Relaxed structures: LaLuCu2O2Se2

In LaLuCu2O2Se2, one Se atom in 8 (site 2 of 2) was replaced by P, As or Sb. All runs used one cell of 32 atoms, in which the atoms and the lattice relaxed.

LaLuCu2O2Se2 (P4mm), relaxed in r2SCAN+D3(BJ):
{"group": "P4mm", "cell": {"a": 3.914, "c": 8.685}, "sites": [["Cu", "2c", 0, 0.5, 0.369], ["La", "1b", 0.5, 0.5, 0.0006], ["Lu", "1a", 0, 0, 0.7325], ["O", "2c", 0, 0.5, 0.8483], ["Se", "1a", 0, 0, 0.1895], ["Se", "1b", 0.5, 0.5, 0.5427]]}

P substituting for Se (site 2 of 2) in LaLuCu2O2Se2 (P4mm), 1 in 8, relaxed in r2SCAN:
{"group": "I4mm", "cell": {"a": 7.853, "c": 17.543}, "sites": [["Cu", "8d", 0, 0.2336, 0.5747], ["Cu", "8d", 0, 0.2484, 0.0632], ["La", "8c", 0.248, 0.248, 0.7486], ["Lu", "2a", 0, 0, 0.3798], ["Lu", "2a", 0, 0, 0.8816], ["Lu", "4b", 0, 0.5, 0.3817], ["O", "8d", 0, 0.2504, 0.8254], ["O", "8d", 0, 0.2508, 0.3238], ["P", "2a", 0, 0, 0.6542], ["Se", "2a", 0, 0, 0.1539], ["Se", "4b", 0, 0.5, 0.1514], ["Se", "8c", 0.2469, 0.2469, 0.4803]]}

P substituting for Se (site 2 of 2) in LaLuCu2O2Se2 (P4mm), 1 in 8, relaxed in PBEsol:
{"group": "I4mm", "cell": {"a": 7.791, "c": 17.207}, "sites": [["Cu", "8d", 0, 0.2357, 0.5741], ["Cu", "8d", 0, 0.2494, 0.0639], ["La", "8c", 0.2478, 0.2478, 0.7474], ["Lu", "2a", 0, 0, 0.3809], ["Lu", "2a", 0, 0, 0.8828], ["Lu", "4b", 0, 0.5, 0.3828], ["O", "8d", 0, 0.2503, 0.8254], ["O", "8d", 0, 0.2508, 0.3237], ["P", "2a", 0, 0, 0.6549], ["Se", "2a", 0, 0, 0.1545], ["Se", "4b", 0, 0.5, 0.1525], ["Se", "8c", 0.247, 0.247, 0.4797]]}

P substituting for Se (site 2 of 2) in LaLuCu2O2Se2 (P4mm), 1 in 8, relaxed in r2SCAN+D3(BJ):
{"group": "I4mm", "cell": {"a": 7.815, "c": 17.37}, "sites": [["Cu", "8d", 0, 0.2343, 0.074], ["Cu", "8d", 0, 0.2486, 0.5632], ["La", "8c", 0.248, 0.248, 0.2482], ["Lu", "2a", 0, 0, 0.3827], ["Lu", "2a", 0, 0, 0.881], ["Lu", "4b", 0, 0.5, 0.3828], ["O", "8d", 0, 0.2504, 0.3257], ["O", "8d", 0, 0.2508, 0.8241], ["P", "2a", 0, 0, 0.1542], ["Se", "2a", 0, 0, 0.6541], ["Se", "4b", 0, 0.5, 0.1516], ["Se", "8c", 0.2472, 0.2472, 0.9796]]}

As substituting for Se (site 2 of 2) in LaLuCu2O2Se2 (P4mm), 1 in 8, relaxed in r2SCAN:
{"group": "I4mm", "cell": {"a": 7.863, "c": 17.605}, "sites": [["As", "2a", 0, 0, 0.6557], ["Cu", "8d", 0, 0.2393, 0.5704], ["Cu", "8d", 0, 0.2488, 0.0645], ["La", "8c", 0.2492, 0.2492, 0.7497], ["Lu", "2a", 0, 0, 0.3813], ["Lu", "2a", 0, 0, 0.881], ["Lu", "4b", 0, 0.5, 0.382], ["O", "8d", 0, 0.2502, 0.3251], ["O", "8d", 0, 0.2509, 0.8254], ["Se", "2a", 0, 0, 0.1547], ["Se", "4b", 0, 0.5, 0.1519], ["Se", "8c", 0.2495, 0.2495, 0.4799]]}

As substituting for Se (site 2 of 2) in LaLuCu2O2Se2 (P4mm), 1 in 8, relaxed in PBEsol:
{"group": "I4mm", "cell": {"a": 7.803, "c": 17.257}, "sites": [["As", "2a", 0, 0, 0.6562], ["Cu", "8d", 0, 0.2414, 0.5696], ["Cu", "8d", 0, 0.2495, 0.0652], ["La", "8c", 0.2493, 0.2493, 0.7485], ["Lu", "2a", 0, 0, 0.3827], ["Lu", "2a", 0, 0, 0.8821], ["Lu", "4b", 0, 0.5, 0.3833], ["O", "8d", 0, 0.2502, 0.3251], ["O", "8d", 0, 0.251, 0.8252], ["Se", "2a", 0, 0, 0.1553], ["Se", "4b", 0, 0.5, 0.153], ["Se", "8c", 0.2499, 0.2499, 0.4792]]}

As substituting for Se (site 2 of 2) in LaLuCu2O2Se2 (P4mm), 1 in 8, relaxed in r2SCAN+D3(BJ):
{"group": "I4mm", "cell": {"a": 7.825, "c": 17.428}, "sites": [["As", "2a", 0, 0, 0.6557], ["Cu", "8d", 0, 0.24, 0.5698], ["Cu", "8d", 0, 0.249, 0.0644], ["La", "8c", 0.2493, 0.2493, 0.7492], ["Lu", "2a", 0, 0, 0.3825], ["Lu", "2a", 0, 0, 0.8821], ["Lu", "4b", 0, 0.5, 0.3831], ["O", "8d", 0, 0.2502, 0.3254], ["O", "8d", 0, 0.251, 0.8257], ["Se", "2a", 0, 0, 0.1548], ["Se", "4b", 0, 0.5, 0.1521], ["Se", "8c", 0.2497, 0.2497, 0.4792]]}

Sb substituting for Se (site 2 of 2) in LaLuCu2O2Se2 (P4mm), 1 in 8, relaxed in r2SCAN:
{"group": "I4mm", "cell": {"a": 7.887, "c": 17.781}, "sites": [["Cu", "8d", 0, 0.2487, 0.0675], ["Cu", "8d", 0, 0.2539, 0.5617], ["La", "8c", 0.2484, 0.2484, 0.2525], ["Lu", "2a", 0, 0, 0.3844], ["Lu", "2a", 0, 0, 0.88], ["Lu", "4b", 0, 0.5, 0.383], ["O", "8d", 0, 0.2492, 0.3279], ["O", "8d", 0, 0.2524, 0.8255], ["Sb", "2a", 0, 0, 0.6513], ["Se", "2a", 0, 0, 0.1568], ["Se", "4b", 0, 0.5, 0.1529], ["Se", "8c", 0.244, 0.244, 0.9789]]}

Sb substituting for Se (site 2 of 2) in LaLuCu2O2Se2 (P4mm), 1 in 8, relaxed in PBEsol:
{"group": "I4mm", "cell": {"a": 7.829, "c": 17.417}, "sites": [["Cu", "8d", 0, 0.2488, 0.5685], ["Cu", "8d", 0, 0.2565, 0.0605], ["La", "8c", 0.2481, 0.2481, 0.7515], ["Lu", "2a", 0, 0, 0.3806], ["Lu", "2a", 0, 0, 0.8862], ["Lu", "4b", 0, 0.5, 0.3843], ["O", "8d", 0, 0.249, 0.8282], ["O", "8d", 0, 0.2526, 0.325], ["Sb", "2a", 0, 0, 0.1512], ["Se", "2a", 0, 0, 0.6579], ["Se", "4b", 0, 0.5, 0.154], ["Se", "8c", 0.2426, 0.2426, 0.4783]]}

Sb substituting for Se (site 2 of 2) in LaLuCu2O2Se2 (P4mm), 1 in 8, relaxed in r2SCAN+D3(BJ):
{"group": "I4mm", "cell": {"a": 7.851, "c": 17.594}, "sites": [["Cu", "8d", 0, 0.2487, 0.0672], ["Cu", "8d", 0, 0.2548, 0.5613], ["La", "8c", 0.2482, 0.2482, 0.2521], ["Lu", "2a", 0, 0, 0.3857], ["Lu", "2a", 0, 0, 0.8809], ["Lu", "4b", 0, 0.5, 0.3841], ["O", "8d", 0, 0.2491, 0.3283], ["O", "8d", 0, 0.2525, 0.8256], ["Sb", "2a", 0, 0, 0.6512], ["Se", "2a", 0, 0, 0.1568], ["Se", "4b", 0, 0.5, 0.1532], ["Se", "8c", 0.244, 0.244, 0.9782]]}
